Computed properties of GaNiO3 (R-3)

GaNiO3 was modelled from GaFeO3 (R-3; itself made from Fe2O3 by substitution) by replacing Fe by Ni.

Method
We optimised the atoms and lattice with plane-wave PBEsol in VASP, keeping the symmetry. For comparison we relaxed it with the machine-learned potential PET-OMat-S.

Computing times, on virtual CPUs of a shared server
Method | k-points | One run
PBEsol (VASP) | 7×7×7 | 3.6 min on 2 CPUs
PET-OMat-S | n/a | under 1 s on 1 CPU
One run is the wall time to compute the 10-atom cell from scratch, at fixed geometry with those k-points, plus any analysis of its bands, orbitals and charges, which differs between methods.

The density of states is a broadened average over interpolated bands, and can be 20% or more from the value at the Fermi level itself. PBEsol often misses the gap of magnetic compounds like this one. Bulk GaNiO3 was computed with one antiparallel order, which can lower its symmetry. At its relaxed geometry under PBEsol, the parallel order ends about 50 meV per magnetic atom lower, so the moment, gap and stability given are not the ground state's.

Structure
The crystal is trigonal (R-3). Its primitive cell in POSCAR format:
GaNiO3
1.0
-1.4281 -4.4108 -2.4735
2.8562 -4.4108 0
-1.4281 -4.4108 2.4735
O Ni Ga
6 2 2
Direct
0.9511 0.2407 0.5555
0.2407 0.5555 0.9511
0.4446 0.0489 0.7592
0.7592 0.4446 0.0489
0.0489 0.7592 0.4446
0.5555 0.9511 0.2407
0.1546 0.1546 0.1546
0.8454 0.8454 0.8454
0.3598 0.3598 0.3598
0.6402 0.6402 0.6402

Properties
Method | Formation energy (eV/atom) | Volume per atom (Å³) | Density of states at E_F (states/eV per atom)
PBEsol | −1.318 | 9.35 | 0.72
PET-OMat-S | n/a | 9.92 | n/a

It has no band gap in PBEsol, and the states at the Fermi level are mainly Ni d and O p.

Stability
At 0 K, PET-OMat-S finds it unstable against strain.